Relaxed structures from a DFT study of F on O's site in GeO2 (P3121)

They can include metastable forms and reference structures, such as a clean host or a free molecule. Learned potentials proposed many of the starting structures, and made any amorphous part.

A periodic cell (FGe24O47, charge +1), relaxed in r2SCAN:
72
Lattice="-4.9875 -8.6387 0 -9.9751 0 0 0 0 -11.3487" pbc="T T T"
O -9.219 -4.671 -10.86
O -4.225 -4.739 -10.9
O -1.787 -0.382 -10.899
O -6.735 -0.374 -10.85
O -13.802 -7.335 -9.95
O -11.301 -2.996 -9.96
O -6.309 -3.03 -9.981
O -8.767 -7.264 -9.937
Ge -10.252 -4.322 -9.467
Ge -5.105 -4.189 -9.515
Ge -7.768 -0.029 -9.456
Ge -2.807 -0.021 -9.518
O -11.299 -5.656 -8.993
O -8.789 -1.377 -8.987
O -3.83 -1.34 -8.959
F -6.146 -5.621 -8.87
O -6.712 -8.3 -8.145
O -9.241 -3.978 -8.057
O -4.206 -3.951 -8.05
O -11.764 -8.281 -8.049
Ge -11.117 -6.713 -7.593
Ge -8.606 -2.411 -7.565
Ge -3.598 -2.358 -7.528
Ge -6.124 -6.859 -7.394
O -9.448 -6.966 -7.083
O -6.926 -2.64 -7.084
O -1.925 -2.598 -7.075
O -4.436 -6.952 -7.047
O -11.919 -5.986 -6.193
O -7.01 -5.944 -6.217
O -9.416 -1.674 -6.177
O -4.445 -1.689 -6.145
Ge -8.687 -6.231 -5.676
Ge -6.128 -1.928 -5.676
Ge -1.105 -1.909 -5.665
Ge -13.565 -6.231 -5.641
O -9.279 -4.655 -5.193
O -4.29 -4.682 -5.208
O -6.756 -0.355 -5.201
O -1.753 -0.324 -5.22
O -13.78 -7.302 -4.264
O -8.807 -7.294 -4.278
O -11.312 -2.959 -4.267
O -6.316 -2.977 -4.27
Ge -7.752 -8.619 -3.796
Ge -10.281 -4.3 -3.776
Ge -5.272 -4.306 -3.782
Ge -7.756 -0.008 -3.788
O -11.305 -5.652 -3.307
O -6.306 -5.644 -3.29
O -8.813 -1.329 -3.309
O -3.805 -1.31 -3.3
O -11.717 -8.294 -2.393
O -6.737 -8.27 -2.399
O -9.259 -3.957 -2.381
O -4.233 -3.952 -2.403
Ge -11.084 -6.724 -1.919
Ge -6.107 -6.707 -1.894
Ge -8.624 -2.386 -1.909
Ge -3.606 -2.383 -1.912
O -4.429 -6.967 -1.425
O -9.407 -6.95 -1.427
O -6.95 -2.643 -1.424
O -1.939 -2.642 -1.417
O -11.891 -6.061 -0.491
O -6.911 -6.042 -0.462
O -9.424 -1.683 -0.499
O -4.441 -1.742 -0.482
Ge -13.559 -6.325 -0.024
Ge -8.608 -6.236 -0.027
Ge -11.095 -1.947 -0.018
Ge -6.132 -1.931 -0.042

A periodic cell (FGe24O47, charge -1), relaxed in r2SCAN:
72
Lattice="-4.9875 -8.6387 0 -9.9751 0 0 0 0 -11.3487" pbc="T T T"
Ge -1.15 -1.902 -11.346
Ge -8.517 -6.113 -11.245
Ge -6.07 -2.071 -11.214
O -9.442 -4.621 -10.96
O -1.766 -0.326 -10.882
O -4.474 -4.848 -10.782
O -6.72 -0.476 -10.817
O -8.953 -7.415 -10.11
O -13.786 -7.389 -9.948
O -11.352 -2.934 -9.926
O -6.228 -3.048 -9.762
F -7.369 -5.451 -9.651
Ge -7.763 -8.542 -9.477
Ge -10.304 -4.274 -9.463
Ge -7.728 -0.046 -9.44
Ge -5.429 -4.588 -9.28
O -11.312 -5.629 -8.957
O -8.776 -1.363 -8.931
O -3.771 -1.233 -8.906
O -6.666 -7.994 -8.218
O -4.184 -3.973 -8.091
O -11.711 -8.276 -8.045
O -9.289 -3.949 -8.047
Ge -5.942 -6.432 -7.75
Ge -11.066 -6.704 -7.58
Ge -3.602 -2.406 -7.605
Ge -8.599 -2.416 -7.531
O -9.38 -6.937 -7.135
O -1.911 -2.596 -7.116
O -4.436 -7.044 -6.978
O -6.935 -2.665 -7.019
O -6.891 -5.87 -6.318
O -4.412 -1.744 -6.166
O -11.86 -6.044 -6.147
O -9.403 -1.714 -6.124
Ge -8.516 -6.222 -5.765
Ge -13.538 -6.289 -5.662
Ge -11.091 -1.944 -5.688
Ge -6.075 -1.96 -5.645
O -9.211 -4.692 -5.213
O -4.161 -4.696 -5.187
O -1.784 -0.389 -5.221
O -6.668 -0.385 -5.133
O -8.739 -7.283 -4.356
O -11.27 -3.004 -4.287
O -13.675 -7.295 -4.214
O -6.253 -3.027 -4.246
Ge -5.2 -4.365 -3.802
Ge -10.208 -4.328 -3.799
Ge -2.797 -0.021 -3.826
Ge -12.627 -8.612 -3.709
O -6.212 -5.743 -3.4
O -11.263 -5.622 -3.254
O -3.849 -1.33 -3.28
O -8.679 -1.304 -3.22
O -6.758 -8.33 -2.429
O -4.224 -3.987 -2.375
O -9.183 -3.927 -2.422
O -11.599 -8.238 -2.329
Ge -6.116 -6.765 -1.958
Ge -3.625 -2.404 -1.884
Ge -11.033 -6.64 -1.815
Ge -8.565 -2.393 -1.834
O -4.46 -7.05 -1.414
O -9.357 -6.769 -1.37
O -1.939 -2.606 -1.417
O -6.928 -2.72 -1.276
O -6.914 -5.967 -0.628
O -12.001 -6 -0.475
O -9.44 -1.69 -0.469
O -4.422 -1.798 -0.434
Ge -3.692 -6.313 -0.002

A periodic cell (FGe24O47, atomic moments summing to 0.8 μB), relaxed in r2SCAN:
72
Lattice="-4.9875 -8.6387 0 -9.9751 0 0 0 0 -11.3487" pbc="T T T"
Ge -8.595 -6.288 -11.327
Ge -3.631 -6.195 -11.344
O -9.245 -4.714 -10.88
O -4.269 -4.593 -10.94
O -1.769 -0.385 -10.867
O -6.824 -0.19 -10.915
O -11.31 -3.015 -9.963
O -6.304 -2.736 -10.004
O -8.726 -7.308 -9.889
O -13.79 -7.17 -9.876
Ge -5.265 -4.072 -9.596
Ge -10.245 -4.329 -9.478
Ge -12.762 -8.542 -9.438
Ge -2.741 -0.05 -9.426
F -6.518 -5.271 -9.259
O -11.259 -5.667 -8.96
O -3.798 -1.397 -8.991
O -8.813 -1.251 -8.986
O -11.688 -8.268 -8.066
O -4.35 -3.955 -8.101
O -9.221 -3.92 -8.103
O -6.718 -8.428 -8.008
Ge -3.635 -2.421 -7.555
Ge -8.617 -2.345 -7.61
Ge -5.989 -6.84 -7.532
Ge -11.058 -6.707 -7.543
O -9.387 -6.963 -7.068
O -1.981 -2.724 -7.052
O -6.942 -2.583 -7.126
O -4.353 -7.232 -6.888
O -11.884 -6.001 -6.151
O -9.444 -1.731 -6.179
O -4.46 -1.708 -6.171
O -6.855 -6.125 -6.115
Ge -8.541 -6.289 -5.667
Ge -11.108 -1.989 -5.68
Ge -6.139 -1.942 -5.692
Ge -13.537 -6.31 -5.615
O -9.195 -4.719 -5.2
O -4.238 -4.728 -5.211
O -6.757 -0.381 -5.163
O -1.762 -0.421 -5.194
O -8.787 -7.333 -4.257
O -11.266 -3.039 -4.269
O -6.33 -3.043 -4.324
O -13.686 -7.248 -4.125
Ge -10.217 -4.374 -3.804
Ge -5.267 -4.355 -3.824
Ge -2.757 -0.03 -3.79
Ge -7.732 -0.021 -3.733
O -11.244 -5.708 -3.299
O -6.294 -5.686 -3.303
O -3.807 -1.363 -3.334
O -8.823 -1.332 -3.302
O -6.718 -8.315 -2.393
O -9.213 -3.994 -2.396
O -4.293 -3.959 -2.401
O -11.694 -8.322 -2.333
Ge -11.098 -6.728 -1.866
Ge -6.105 -6.74 -1.9
Ge -8.637 -2.408 -1.915
Ge -3.653 -2.396 -1.914
O -4.447 -6.968 -1.353
O -1.99 -2.656 -1.403
O -6.946 -2.55 -1.445
O -9.443 -7.011 -1.345
O -4.463 -1.604 -0.551
O -11.942 -5.959 -0.512
O -6.938 -6.041 -0.511
O -9.453 -1.739 -0.501
Ge -6.158 -1.726 -0.103
Ge -1.154 -1.954 -0.017

A periodic cell (FGe24O47, charge +1), relaxed in r2SCAN:
72
Lattice="-4.9875 -8.6387 0 -9.9751 0 0 0 0 -11.3487" pbc="T T T"
Ge -8.541 -6.255 -11.326
O -4.227 -4.689 -10.887
O -1.757 -0.386 -10.884
O -6.69 -0.345 -10.881
O -9.173 -4.685 -10.847
O -13.757 -7.303 -9.958
O -11.273 -3.013 -9.969
O -6.273 -2.974 -9.993
O -8.703 -7.278 -9.886
Ge -10.234 -4.347 -9.477
Ge -5.246 -4.311 -9.509
Ge -2.765 -0.056 -9.481
Ge -7.758 -0.03 -9.511
O -8.789 -1.38 -9.052
O -11.271 -5.697 -9.038
F -6.278 -5.622 -9.013
O -3.838 -1.379 -9.022
O -6.676 -8.537 -8.075
O -11.796 -8.31 -8.061
O -4.301 -3.997 -8.061
O -9.278 -3.967 -8.035
Ge -11.177 -6.731 -7.615
Ge -8.609 -2.393 -7.623
Ge -3.686 -2.417 -7.597
O -2.029 -2.703 -7.053
O -6.955 -2.614 -7.078
O -9.534 -6.981 -7.032
O -4.546 -7.177 -6.829
Ge -6.24 -7.544 -6.735
O -12.015 -5.948 -6.27
O -9.479 -1.634 -6.265
O -4.467 -1.645 -6.213
O -7.07 -6.129 -6.147
Ge -8.776 -6.196 -5.66
Ge -11.11 -1.976 -5.742
Ge -6.139 -1.871 -5.699
Ge -3.637 -6.233 -5.619
O -1.71 -0.237 -5.35
O -4.317 -4.663 -5.23
O -9.309 -4.599 -5.191
O -6.772 -0.301 -5.214
O -8.866 -7.29 -4.263
O -6.303 -2.913 -4.28
O -13.711 -7.208 -4.152
O -11.272 -2.857 -4.237
Ge -12.691 -8.587 -3.751
Ge -7.739 -8.542 -3.8
Ge -5.269 -4.25 -3.798
Ge -10.259 -4.226 -3.733
O -3.661 -1.335 -3.396
O -11.242 -5.609 -3.286
O -6.292 -5.591 -3.284
O -8.761 -1.276 -3.29
O -6.623 -8.227 -2.495
O -11.623 -8.258 -2.388
O -9.204 -3.899 -2.372
O -4.206 -3.906 -2.434
Ge -11.033 -6.679 -1.883
Ge -6.038 -6.661 -1.901
Ge -3.546 -2.355 -1.94
Ge -8.561 -2.332 -1.887
O -9.36 -6.937 -1.388
O -4.373 -6.932 -1.421
O -6.884 -2.596 -1.435
O -1.885 -2.62 -1.433
O -4.39 -1.637 -0.564
O -11.867 -5.985 -0.493
O -6.863 -6.047 -0.467
O -9.387 -1.659 -0.482
Ge -13.537 -6.251 -0.007
Ge -11.058 -1.943 -0.007
Ge -6.052 -1.904 -0.041

A periodic cell (FGe24O47, atomic moments summing to 0.8 μB), relaxed in r2SCAN:
72
Lattice="-4.9875 -8.6387 0 -9.9751 0 0 0 0 -11.3487" pbc="T T T"
Ge -8.515 -6.301 -11.305
O -3.968 -4.553 -10.974
O -6.707 -0.333 -10.882
O -9.119 -4.721 -10.826
O -1.71 -0.397 -10.84
O -13.722 -7.244 -9.989
O -11.217 -3.015 -9.962
O -6.184 -2.957 -9.953
O -8.75 -7.37 -9.913
Ge -5.166 -4.4 -9.606
Ge -12.724 -8.61 -9.492
Ge -10.175 -4.338 -9.462
Ge -2.76 -0.105 -9.455
O -11.213 -5.677 -8.994
O -3.806 -1.432 -8.996
O -8.78 -1.3 -8.989
F -6.591 -5.853 -8.628
O -11.737 -8.27 -8.062
O -4.248 -4.05 -8.086
O -6.747 -8.487 -8
O -9.205 -3.938 -8.046
Ge -11.092 -6.712 -7.575
Ge -3.63 -2.489 -7.58
Ge -8.592 -2.355 -7.581
Ge -6.205 -6.985 -7.3
O -1.952 -2.687 -7.059
O -6.93 -2.609 -7.075
O -4.483 -7.026 -7.019
O -9.435 -6.949 -7.019
O -11.946 -5.983 -6.209
O -9.439 -1.668 -6.189
O -4.419 -1.723 -6.189
O -6.963 -6.151 -5.967
Ge -3.621 -6.248 -5.672
Ge -6.091 -1.922 -5.686
Ge -1.135 -1.924 -5.697
Ge -8.681 -6.27 -5.576
O -9.228 -4.659 -5.158
O -4.296 -4.697 -5.199
O -6.71 -0.342 -5.212
O -1.742 -0.333 -5.206
O -6.291 -2.965 -4.271
O -11.268 -2.939 -4.255
O -8.851 -7.351 -4.194
O -13.725 -7.28 -4.247
Ge -12.672 -8.613 -3.784
Ge -7.706 -8.624 -3.761
Ge -10.226 -4.259 -3.751
Ge -5.259 -4.298 -3.769
O -11.208 -5.645 -3.294
O -3.721 -1.35 -3.308
O -8.733 -1.295 -3.285
O -6.307 -5.596 -3.204
O -11.608 -8.281 -2.415
O -6.65 -8.258 -2.394
O -9.198 -3.914 -2.364
O -4.197 -3.945 -2.406
Ge -10.956 -6.726 -1.917
Ge -6.025 -6.7 -1.852
Ge -8.534 -2.355 -1.888
Ge -3.562 -2.389 -1.889
O -9.281 -6.947 -1.412
O -4.329 -6.904 -1.429
O -6.863 -2.606 -1.407
O -1.885 -2.633 -1.411
O -11.757 -6.058 -0.498
O -9.366 -1.68 -0.484
O -4.386 -1.625 -0.527
O -6.812 -6.1 -0.38
Ge -13.452 -6.19 -0.047
Ge -11.037 -1.951 -0.007
Ge -6.047 -1.9 -0.001

A periodic cell (FGe24O47, atomic moments summing to 0.8 μB), relaxed in r2SCAN:
72
Lattice="-4.9875 -8.6387 0 -9.9751 0 0 0 0 -11.3487" pbc="T T T"
Ge -8.576 -6.288 -11.308
Ge -3.579 -6.119 -11.347
O -4.152 -4.51 -10.936
O -6.773 -0.193 -10.948
O -9.185 -4.705 -10.84
O -1.729 -0.357 -10.83
O -11.254 -2.978 -9.953
O -8.76 -7.34 -9.894
O -13.765 -7.17 -9.93
O -6.254 -2.713 -9.949
Ge -5.359 -4.246 -9.586
Ge -12.751 -8.549 -9.507
Ge -10.215 -4.306 -9.463
Ge -2.779 -0.085 -9.436
O -11.254 -5.636 -8.975
O -3.822 -1.426 -9.017
O -8.812 -1.238 -9.003
F -6.406 -6.126 -8.774
O -11.734 -8.253 -8.087
O -4.336 -4.01 -8.099
O -9.201 -3.904 -8.078
O -6.818 -8.559 -7.929
Ge -11.107 -6.695 -7.576
Ge -3.664 -2.474 -7.591
Ge -8.608 -2.312 -7.611
Ge -6.165 -7.069 -7.301
O -1.994 -2.705 -7.054
O -6.952 -2.572 -7.091
O -4.459 -7.109 -6.954
O -9.448 -6.941 -7.042
O -11.95 -5.995 -6.189
O -9.465 -1.665 -6.208
O -4.444 -1.694 -6.198
O -6.963 -6.091 -6.089
Ge -6.115 -1.9 -5.694
Ge -1.156 -1.934 -5.708
Ge -3.621 -6.251 -5.641
Ge -8.66 -6.247 -5.626
O -9.247 -4.655 -5.182
O -4.291 -4.686 -5.206
O -6.744 -0.33 -5.197
O -1.732 -0.332 -5.206
O -6.307 -2.96 -4.29
O -11.272 -2.939 -4.258
O -13.742 -7.253 -4.198
O -8.807 -7.301 -4.223
Ge -12.708 -8.613 -3.768
Ge -7.715 -8.611 -3.78
Ge -10.24 -4.275 -3.767
Ge -5.267 -4.286 -3.784
O -11.245 -5.637 -3.294
O -6.297 -5.611 -3.253
O -8.781 -1.298 -3.303
O -3.744 -1.332 -3.342
O -11.673 -8.258 -2.385
O -6.698 -8.247 -2.383
O -9.214 -3.922 -2.374
O -4.232 -3.915 -2.405
Ge -11.063 -6.686 -1.878
Ge -6.071 -6.682 -1.863
Ge -8.578 -2.351 -1.899
Ge -3.598 -2.352 -1.906
O -9.393 -6.945 -1.378
O -4.396 -6.887 -1.377
O -1.927 -2.599 -1.405
O -6.894 -2.537 -1.436
O -4.417 -1.55 -0.565
O -11.871 -5.95 -0.497
O -9.402 -1.675 -0.491
O -6.896 -6.048 -0.433
Ge -6.092 -1.76 -0.057
Ge -11.074 -1.918 -0.003

A periodic cell (FGe24O47, charge -1), relaxed in r2SCAN:
72
Lattice="-4.9875 -8.6387 0 -9.9751 0 0 0 0 -11.3487" pbc="T T T"
Ge -8.624 -6.243 -11.301
Ge -6.021 -2.127 -11.212
O -1.762 -0.395 -10.899
O -4.215 -4.772 -10.775
O -9.277 -4.672 -10.841
O -6.693 -0.542 -10.82
O -9.024 -7.565 -10.209
O -13.752 -7.423 -10.02
O -11.295 -3.003 -9.948
O -6.16 -3.165 -9.801
Ge -7.779 -8.608 -9.514
Ge -7.725 -0.087 -9.471
Ge -10.251 -4.317 -9.407
Ge -5.17 -4.577 -9.253
O -11.274 -5.681 -8.969
O -8.753 -1.422 -8.963
F -7.656 -5.752 -8.941
O -3.8 -1.28 -8.916
O -6.67 -8.065 -8.268
O -11.763 -8.301 -8.045
O -3.991 -3.972 -8.033
Ge -6.204 -6.372 -7.892
O -9.372 -3.912 -7.93
Ge -3.54 -2.363 -7.556
Ge -11.147 -6.727 -7.549
Ge -8.593 -2.396 -7.503
O -4.583 -6.91 -7.155
O -1.842 -2.433 -7.094
O -9.486 -6.984 -7.04
O -6.922 -2.679 -7.016
O -6.941 -5.913 -6.302
O -12.011 -6.038 -6.179
O -4.396 -1.736 -6.133
O -9.342 -1.614 -6.103
Ge -3.744 -6.281 -5.768
Ge -8.573 -6.205 -5.744
Ge -6.07 -1.95 -5.647
Ge -1.057 -1.819 -5.648
O -4.304 -4.712 -5.175
O -9.217 -4.649 -5.2
O -6.685 -0.365 -5.191
O -1.719 -0.275 -5.144
O -13.809 -7.342 -4.336
O -8.76 -7.242 -4.308
O -11.247 -2.918 -4.282
O -6.269 -2.962 -4.209
Ge -12.704 -8.601 -3.812
Ge -7.753 -8.575 -3.765
Ge -10.211 -4.258 -3.797
Ge -5.256 -4.33 -3.749
O -11.294 -5.556 -3.305
O -3.791 -1.282 -3.257
O -6.336 -5.608 -3.201
O -8.692 -1.311 -3.237
O -11.664 -8.208 -2.436
O -4.186 -3.958 -2.394
O -9.199 -3.911 -2.394
O -6.757 -8.242 -2.345
Ge -11.036 -6.642 -1.938
Ge -3.574 -2.387 -1.889
Ge -6.126 -6.689 -1.816
Ge -8.521 -2.384 -1.843
O -9.342 -6.76 -1.5
O -4.424 -6.92 -1.426
O -1.892 -2.635 -1.429
O -6.889 -2.749 -1.29
O -11.869 -6.059 -0.493
O -9.393 -1.696 -0.467
O -4.388 -1.794 -0.443
O -6.904 -6.075 -0.349
Ge -13.544 -6.289 -0.011
Ge -11.075 -1.951 0

A periodic cell (FGe24O47, charge -1), relaxed in r2SCAN:
72
Lattice="-4.9875 -8.6387 0 -9.9751 0 0 0 0 -11.3487" pbc="T T T"
Ge -3.641 -6.305 -11.343
Ge -1.131 -1.882 -11.333
Ge -8.496 -6.101 -11.196
Ge -6.043 -2.089 -11.192
O -9.402 -4.592 -10.924
O -1.76 -0.314 -10.864
O -4.394 -4.831 -10.758
O -6.699 -0.499 -10.792
O -8.987 -7.448 -10.131
O -13.762 -7.395 -9.955
O -11.341 -2.921 -9.92
O -6.202 -3.09 -9.752
F -7.426 -5.54 -9.565
Ge -7.778 -8.539 -9.473
Ge -10.294 -4.256 -9.443
Ge -7.712 -0.052 -9.427
Ge -5.336 -4.582 -9.25
O -11.301 -5.62 -8.957
O -8.761 -1.366 -8.912
O -3.779 -1.234 -8.896
O -6.683 -7.985 -8.209
O -4.112 -3.965 -8.061
O -11.706 -8.264 -8.03
O -9.317 -3.926 -8
Ge -5.973 -6.412 -7.77
Ge -11.071 -6.687 -7.571
Ge -3.576 -2.381 -7.578
Ge -8.591 -2.404 -7.499
O -9.389 -6.92 -7.112
O -1.881 -2.529 -7.103
O -4.456 -7.01 -6.994
O -6.923 -2.654 -6.998
O -6.901 -5.838 -6.333
O -11.878 -6.016 -6.151
O -9.378 -1.68 -6.093
O -4.399 -1.731 -6.143
Ge -8.518 -6.192 -5.755
Ge -13.557 -6.266 -5.671
Ge -11.07 -1.898 -5.663
Ge -6.066 -1.937 -5.627
O -9.194 -4.656 -5.197
O -4.185 -4.678 -5.184
O -1.761 -0.344 -5.192
O -6.656 -0.357 -5.13
O -8.726 -7.247 -4.338
O -11.265 -2.972 -4.276
O -13.674 -7.275 -4.221
O -6.242 -2.989 -4.217
Ge -7.765 -8.616 -3.798
Ge -10.193 -4.287 -3.785
Ge -5.196 -4.337 -3.782
Ge -12.609 -8.574 -3.705
O -6.218 -5.701 -3.356
O -3.826 -1.293 -3.258
O -11.239 -5.591 -3.244
O -8.651 -1.268 -3.196
O -6.739 -8.29 -2.401
O -4.194 -3.963 -2.373
O -9.179 -3.884 -2.404
O -11.566 -8.204 -2.334
Ge -6.102 -6.726 -1.916
Ge -3.599 -2.381 -1.875
Ge -10.984 -6.613 -1.814
Ge -8.543 -2.36 -1.813
O -4.432 -7.006 -1.411
O -9.309 -6.717 -1.363
O -1.913 -2.583 -1.41
O -6.914 -2.724 -1.252
O -6.878 -5.952 -0.558
O -11.95 -5.998 -0.46
O -9.422 -1.654 -0.452
O -4.403 -1.795 -0.42

A periodic cell (FGe24O47, atomic moments summing to 0.8 μB), relaxed in r2SCAN:
72
Lattice="-4.9875 -8.6387 0 -9.9751 0 0 0 0 -11.3487" pbc="T T T"
Ge -8.566 -6.285 -11.318
O -4.025 -4.547 -10.989
O -1.75 -0.383 -10.858
O -6.73 -0.329 -10.888
O -9.16 -4.703 -10.825
O -13.753 -7.234 -9.997
O -11.253 -2.996 -9.969
O -6.217 -2.958 -9.953
O -8.798 -7.36 -9.931
Ge -5.195 -4.395 -9.598
Ge -12.752 -8.598 -9.505
Ge -10.213 -4.317 -9.459
Ge -2.799 -0.087 -9.472
O -11.253 -5.654 -8.991
O -3.846 -1.407 -8.996
O -8.803 -1.294 -9.003
F -6.703 -5.795 -8.603
O -11.769 -8.257 -8.072
O -4.257 -4.033 -8.094
O -6.775 -8.455 -8.029
O -9.252 -3.914 -8.038
Ge -11.126 -6.7 -7.581
Ge -3.653 -2.468 -7.586
Ge -8.62 -2.335 -7.585
Ge -6.262 -6.95 -7.315
O -4.536 -6.98 -7.056
O -1.973 -2.661 -7.072
O -6.961 -2.603 -7.077
O -9.467 -6.932 -7.027
O -11.984 -5.991 -6.207
O -4.446 -1.718 -6.188
O -9.466 -1.634 -6.197
O -7.002 -6.156 -5.948
Ge -3.668 -6.242 -5.692
Ge -6.118 -1.917 -5.688
Ge -1.16 -1.906 -5.703
Ge -8.725 -6.263 -5.572
O -9.268 -4.653 -5.153
O -4.328 -4.69 -5.203
O -6.736 -0.336 -5.217
O -1.787 -0.323 -5.215
O -13.79 -7.297 -4.283
O -6.32 -2.96 -4.273
O -11.295 -2.92 -4.262
O -8.906 -7.355 -4.2
Ge -12.72 -8.611 -3.804
Ge -7.753 -8.622 -3.77
Ge -5.288 -4.294 -3.772
Ge -10.264 -4.244 -3.748
O -11.261 -5.62 -3.295
O -8.764 -1.305 -3.302
O -3.764 -1.349 -3.31
O -6.343 -5.586 -3.209
O -11.673 -8.261 -2.425
O -6.698 -8.251 -2.402
O -9.233 -3.908 -2.36
O -4.22 -3.946 -2.412
Ge -11.009 -6.713 -1.928
Ge -6.071 -6.695 -1.86
Ge -3.592 -2.388 -1.893
Ge -8.562 -2.348 -1.892
O -9.335 -6.934 -1.422
O -4.376 -6.903 -1.434
O -6.893 -2.599 -1.408
O -1.913 -2.628 -1.419
O -11.802 -6.047 -0.503
O -9.398 -1.659 -0.496
O -4.412 -1.63 -0.526
O -6.863 -6.088 -0.393
Ge -13.497 -6.181 -0.057
Ge -11.067 -1.936 -0.017
Ge -6.074 -1.9 0.001

A periodic cell (FGe54O107, charge +1), relaxed in r2SCAN:
162
Lattice="7.4813 -4.3193 -11.3487 0 8.6387 -11.3487 7.4813 4.3193 11.3487" pbc="T T T"
O 8.03 2.626 -17.518
Ge 6.36 2.372 -17.026
O 5.73 3.962 -16.563
O 6.169 1.326 -15.619
O 3.681 5.648 -15.622
O 8.672 5.635 -15.61
Ge 7.212 -0.009 -15.129
Ge 4.722 4.313 -15.142
Ge 9.715 4.297 -15.124
O 6.18 7.295 -14.66
O 8.66 2.977 -14.636
O 11.157 7.298 -14.644
O 8.221 0.351 -13.723
O 5.734 4.673 -13.743
O 10.72 4.669 -13.723
Ge 8.862 1.915 -13.24
Ge 6.361 6.244 -13.249
Ge 11.35 6.24 -13.241
O 5.527 1.678 -12.762
O 3.049 6.003 -12.758
O 8.033 6.002 -12.757
O 8.032 2.583 -11.822
O 5.541 6.934 -11.846
O 10.529 6.935 -11.838
Ge 6.342 2.393 -11.379
Ge 3.868 6.695 -11.356
Ge 8.853 6.696 -11.355
O 8.248 -0.423 -10.889
O 5.726 3.943 -10.852
O 10.716 3.943 -10.867
O 3.234 8.262 -10.86
O 8.227 8.265 -10.863
O 13.198 8.252 -10.89
O 6.17 1.287 -9.974
O 3.674 5.641 -9.951
O 8.66 5.637 -9.954
O 8.665 -3.009 -9.934
O 11.154 1.317 -9.948
O 13.651 5.641 -9.946
Ge 7.372 0.128 -9.506
Ge 9.706 4.311 -9.47
Ge 7.206 8.623 -9.466
Ge 12.172 8.608 -9.51
Ge 4.712 4.315 -9.449
Ge 2.235 8.611 -9.448
O 3.688 2.966 -8.973
O 8.672 2.967 -8.964
O 1.181 7.294 -8.96
O 6.165 7.293 -8.974
O 11.143 7.302 -8.966
F 6.335 -1.303 -8.868
O 5.733 4.671 -8.056
O 10.711 4.671 -8.062
O 8.219 8.987 -8.065
O 13.258 8.982 -8.139
O 8.263 0.371 -8.037
O 3.233 8.995 -8.045
Ge 3.868 1.921 -7.561
Ge 1.375 6.23 -7.561
Ge 6.362 6.242 -7.568
Ge 11.34 6.236 -7.563
Ge 8.89 1.964 -7.529
Ge 6.367 -2.541 -7.397
O 5.548 1.683 -7.081
O 10.554 1.695 -7.059
O 3.048 6.001 -7.075
O 8.036 6.004 -7.08
O 13.018 6.018 -7.086
O 8.054 -2.622 -7.041
O 10.55 -1.693 -6.172
O 5.479 -1.641 -6.214
O 3.051 2.615 -6.159
O 13.047 2.622 -6.156
O 5.543 6.937 -6.166
O 10.525 6.941 -6.167
O 8.038 2.624 -6.143
Ge 3.802 -1.929 -5.669
Ge 1.374 2.385 -5.674
Ge 6.356 2.386 -5.673
Ge 11.38 2.389 -5.654
Ge 3.871 6.698 -5.675
Ge 8.85 6.703 -5.677
Ge 8.904 -1.922 -5.627
O 3.212 -0.355 -5.183
O 8.221 -0.367 -5.187
O 0.741 3.953 -5.183
O 5.728 3.953 -5.189
O 10.725 3.952 -5.186
O 3.233 8.265 -5.186
O 8.223 8.271 -5.187
O 1.174 1.338 -4.264
O 6.168 1.323 -4.276
O 11.167 1.323 -4.263
O 3.675 5.645 -4.27
O 8.665 5.644 -4.275
O 6.17 9.962 -4.272
Ge 2.208 0.007 -3.769
Ge 7.215 0.002 -3.776
Ge 12.206 -0.013 -3.78
Ge 4.722 4.319 -3.782
Ge 9.703 4.312 -3.788
Ge 7.21 8.629 -3.784
O 3.686 2.98 -3.297
O 8.666 2.978 -3.299
O 13.647 2.986 -3.276
O 6.17 7.297 -3.296
O 11.163 7.301 -3.311
O 8.662 11.621 -3.294
O 3.245 0.353 -2.382
O 8.233 0.356 -2.381
O 13.211 0.356 -2.374
O 5.735 4.674 -2.381
O 10.713 4.672 -2.384
O 8.225 8.992 -2.384
Ge 3.899 1.916 -1.907
Ge 8.857 1.929 -1.893
Ge 13.847 1.92 -1.884
Ge 6.367 6.242 -1.893
Ge 11.332 6.246 -1.903
Ge 8.856 10.558 -1.894
O 0.561 1.66 -1.409
O 5.568 1.681 -1.41
O 10.535 1.688 -1.402
O 3.05 5.997 -1.397
O 8.04 6.006 -1.403
O 5.542 10.312 -1.412
O 3.075 2.591 -0.491
O 8.048 2.62 -0.486
O 13.045 2.597 -0.454
O 5.547 6.935 -0.488
O 10.529 6.943 -0.495
O 8.037 11.255 -0.491
Ge 1.413 2.313 -0.017
Ge 6.372 2.382 0.001
Ge 11.348 2.4 -0.013
Ge 3.876 6.696 0
Ge 8.855 6.705 -0.002
Ge 6.365 10.998 -0.012
O 5.734 3.948 0.486
O 10.738 3.966 0.498
O 8.224 8.272 0.489
O 6.171 1.323 1.399
O 11.205 1.374 1.428
O 8.668 5.649 1.403
Ge 4.728 4.313 1.89
Ge 9.706 4.319 1.893
Ge 7.211 8.627 1.892
O 3.678 2.984 2.38
O 8.669 2.981 2.369
O 6.17 7.297 2.381
O 5.733 4.675 3.296
O 10.734 4.665 3.291
O 8.22 8.986 3.298
Ge 3.886 1.92 3.773
Ge 8.837 1.919 3.769
Ge 6.371 6.241 3.783
O 5.553 1.685 4.271
O 10.514 1.675 4.268
O 8.045 6.004 4.271
O 8.039 2.617 5.18
Ge 6.367 2.38 5.678
O 5.734 3.948 6.165
